Relaxed structures: Cd2ZnS3

In Cd2ZnS3, every Zn atom was replaced by Mg, Mn, Hg or Pb. Each began in the structure of Cd2ZnS3, and the atoms and the lattice relaxed within its symmetry.

Cd2ZnS3 (P63mc), relaxed in r2SCAN+rVV10:
{"group": "P6_3mc", "cell": {"a": 4.006, "c": 19.922}, "sites": [["Cd", "2b", "1/3", "2/3", 0.0059], ["Cd", "2b", "1/3", "2/3", 0.3311], ["S", "2b", "1/3", "2/3", 0.1328], ["S", "2b", "1/3", "2/3", 0.4574], ["S", "2b", "1/3", "2/3", 0.7832], ["Zn", "2b", "1/3", "2/3", 0.6667]]}

Cd2MgS3 (P63mc), relaxed in HSE06:
{"group": "P6_3mc", "cell": {"a": 4.123, "c": 20.026}, "sites": [["Cd", "2b", "1/3", "2/3", 0.0026], ["Cd", "2b", "1/3", "2/3", 0.3316], ["Mg", "2b", "1/3", "2/3", 0.6656], ["S", "2b", "1/3", "2/3", 0.13], ["S", "2b", "1/3", "2/3", 0.459], ["S", "2b", "1/3", "2/3", 0.7882]]}

Cd2MgS3 (P63mc), relaxed in r2SCAN+rVV10:
{"group": "P6_3mc", "cell": {"a": 4.099, "c": 19.954}, "sites": [["Cd", "2b", "1/3", "2/3", 0.0027], ["Cd", "2b", "1/3", "2/3", 0.3319], ["Mg", "2b", "1/3", "2/3", 0.6655], ["S", "2b", "1/3", "2/3", 0.13], ["S", "2b", "1/3", "2/3", 0.4589], ["S", "2b", "1/3", "2/3", 0.7881]]}

Cd2MnS3 (P63mc), spin-polarized, not the ground state, relaxed in PBEsol:
{"group": "P6_3mc", "cell": {"a": 4.059, "c": 19.726}, "sites": [["Cd", "2b", "1/3", "2/3", 0.0041], ["Cd", "2b", "1/3", "2/3", 0.3313], ["Mn", "2b", "1/3", "2/3", 0.6653], ["S", "2b", "1/3", "2/3", 0.132], ["S", "2b", "1/3", "2/3", 0.4588], ["S", "2b", "1/3", "2/3", 0.7855]]}

Cd2MnS3 (P63mc), spin-polarized, not the ground state, relaxed in r2SCAN+rVV10:
{"group": "P6_3mc", "cell": {"a": 4.087, "c": 19.89}, "sites": [["Cd", "2b", "1/3", "2/3", 0.0034], ["Cd", "2b", "1/3", "2/3", 0.3316], ["Mn", "2b", "1/3", "2/3", 0.6656], ["S", "2b", "1/3", "2/3", 0.1309], ["S", "2b", "1/3", "2/3", 0.4588], ["S", "2b", "1/3", "2/3", 0.7867]]}

Cd2HgS3 (P63mc), relaxed in HSE06:
{"group": "P6_3mc", "cell": {"a": 4.178, "c": 20.371}, "sites": [["Cd", "2b", "1/3", "2/3", 0.3334], ["Cd", "2b", "1/3", "2/3", 0.9994], ["Hg", "2b", "1/3", "2/3", 0.6671], ["S", "2b", "1/3", "2/3", 0.125], ["S", "2b", "1/3", "2/3", 0.4589], ["S", "2b", "1/3", "2/3", 0.7931]]}

Cd2HgS3 (P63mc), relaxed in r2SCAN+rVV10:
{"group": "P6_3mc", "cell": {"a": 4.154, "c": 20.268}, "sites": [["Cd", "2b", "1/3", "2/3", 0.3335], ["Cd", "2b", "1/3", "2/3", 0.9993], ["Hg", "2b", "1/3", "2/3", 0.6673], ["S", "2b", "1/3", "2/3", 0.1246], ["S", "2b", "1/3", "2/3", 0.4589], ["S", "2b", "1/3", "2/3", 0.7934]]}

Cd2PbS3 (P63mc), unstable to distortion according to a learned potential, relaxed in PBEsol:
{"group": "P6_3mc", "cell": {"a": 4.166, "c": 22.015}, "sites": [["Cd", "2b", "1/3", "2/3", 0.3423], ["Cd", "2b", "1/3", "2/3", 0.9916], ["Pb", "2b", "1/3", "2/3", 0.6693], ["S", "2b", "1/3", "2/3", 0.1083], ["S", "2b", "1/3", "2/3", 0.4587], ["S", "2b", "1/3", "2/3", 0.8068]]}

Cd2PbS3 (P63mc), unstable to distortion according to a learned potential, relaxed in r2SCAN:
{"group": "P6_3mc", "cell": {"a": 4.202, "c": 22.254}, "sites": [["Cd", "2b", "1/3", "2/3", 0.3424], ["Cd", "2b", "1/3", "2/3", 0.9914], ["Pb", "2b", "1/3", "2/3", 0.6688], ["S", "2b", "1/3", "2/3", 0.1083], ["S", "2b", "1/3", "2/3", 0.4589], ["S", "2b", "1/3", "2/3", 0.8072]]}

Cd2PbS3 (P63mc), unstable to distortion according to a learned potential, relaxed in r2SCAN+rVV10:
{"group": "P6_3mc", "cell": {"a": 4.175, "c": 22.176}, "sites": [["Cd", "2b", "1/3", "2/3", 0.3425], ["Cd", "2b", "1/3", "2/3", 0.9915], ["Pb", "2b", "1/3", "2/3", 0.6693], ["S", "2b", "1/3", "2/3", 0.1081], ["S", "2b", "1/3", "2/3", 0.4587], ["S", "2b", "1/3", "2/3", 0.8069]]}

Cd2MnS3 (P63mc), held on the lattice of Cd2ZnS3, spin-polarized, relaxed in HSE06:
{"group": "P6_3mc", "cell": {"a": 4.047, "c": 19.978}, "sites": [["Cd", "2b", "1/3", "2/3", 0.0035], ["Cd", "2b", "1/3", "2/3", 0.3323], ["Mn", "2b", "1/3", "2/3", 0.6662], ["S", "2b", "1/3", "2/3", 0.1296], ["S", "2b", "1/3", "2/3", 0.4583], ["S", "2b", "1/3", "2/3", 0.7871]]}

Cd2MnS3 (P63mc), held on the lattice of Cd2ZnS3, spin-polarized, relaxed in PBEsol:
{"group": "P6_3mc", "cell": {"a": 3.994, "c": 19.808}, "sites": [["Cd", "2b", "1/3", "2/3", 0.005], ["Cd", "2b", "1/3", "2/3", 0.3322], ["Mn", "2b", "1/3", "2/3", 0.666], ["S", "2b", "1/3", "2/3", 0.1312], ["S", "2b", "1/3", "2/3", 0.458], ["S", "2b", "1/3", "2/3", 0.7846]]}

Cd2MnS3 (P63mc), held on the lattice of Cd2ZnS3, spin-polarized, relaxed in r2SCAN:
{"group": "P6_3mc", "cell": {"a": 4.028, "c": 19.981}, "sites": [["Cd", "2b", "1/3", "2/3", 0.0043], ["Cd", "2b", "1/3", "2/3", 0.3324], ["Mn", "2b", "1/3", "2/3", 0.6662], ["S", "2b", "1/3", "2/3", 0.1302], ["S", "2b", "1/3", "2/3", 0.458], ["S", "2b", "1/3", "2/3", 0.7858]]}

Cd2MnS3 (P63mc), held on the lattice of Cd2ZnS3, spin-polarized, relaxed in r2SCAN+rVV10:
{"group": "P6_3mc", "cell": {"a": 4.006, "c": 19.922}, "sites": [["Cd", "2b", "1/3", "2/3", 0.0045], ["Cd", "2b", "1/3", "2/3", 0.3326], ["Mn", "2b", "1/3", "2/3", 0.6662], ["S", "2b", "1/3", "2/3", 0.1302], ["S", "2b", "1/3", "2/3", 0.4579], ["S", "2b", "1/3", "2/3", 0.7856]]}
